Crystal record: MgGeTe2 (P63mc)

This crystal was derived from CdSnS2 (P63mc; itself made from InSe by substitution) by replacing Cd by Mg, then replacing Sn by Ge, then replacing S by Te.

r2SCAN+rVV10: meta-GGA DFT (our DFT code), gave the structure
HSE06: hybrid DFT (VASP), at the r2SCAN+rVV10 geometry
rVV10: plane-wave DFT (our DFT code), relaxed for itself

Computing times, on virtual CPUs of a shared AMD EPYC server
Method | k-points | One run
r2SCAN+rVV10 (our DFT code) | 6×6×2 | 47 s on 1 CPU
r2SCAN+rVV10 (VASP) | 6×6×2 | not given
rVV10 (our DFT code) | 6×6×2 | 29 s on 1 CPU
r2SCAN (GPAW) | 6×6×2 | not given
MVS (VASP) | 6×6×2 | not given
DSH (our DFT code) | 4×4×1 | 76 s on 1 CPU
HSE06 (VASP) | 4×4×1 | not given
One run is the wall time to compute the 8-atom cell from scratch, at fixed geometry with those k-points, plus any analysis of its bands, orbitals and charges, which differs between methods. One run of DSH (our DFT code) leaves out the run for its permittivity.

Spin-orbit coupling is left out of the properties listed below, though the crystal holds Te.

Property | r2SCAN+rVV10 | HSE06 | rVV10
Band gap (eV) | 1.20 | 1.53 | 0.93
Formation energy (eV/atom) | −0.382 | n/a | −0.371
Volume per atom (Å³) | 31.83 | n/a | 33.20
Harmonic-mean electron mass (m_e) | 0.301 | n/a | 0.296

In r2SCAN+rVV10 the gap is indirect; the valence edge is mainly Te p; the conduction edge is mainly Ge p.

At 0 K, r2SCAN+rVV10 finds no imaginary vibration at the zone centre, though r2SCAN+rVV10 in the program VASP finds a vibration that is very soft or unstable.

The crystal is hexagonal (P63mc). Its primitive cell in JSON:
{"lattice_angstrom": [[4.2965, 0.0, 0.0], [-2.1482, 3.7209, 0.0], [0.0, 0.0, 15.9308]], "species": ["Te", "Te", "Te", "Te", "Mg", "Mg", "Ge", "Ge"], "fractional": [[0.3333, 0.6667, 0.5847], [0.6667, 0.3333, 0.0847], [0.6667, 0.3333, 0.3348], [0.3333, 0.6667, 0.8348], [0.3333, 0.6667, 0.4053], [0.6667, 0.3333, 0.9053], [0.6667, 0.3333, 0.6751], [0.3333, 0.6667, 0.1751]]}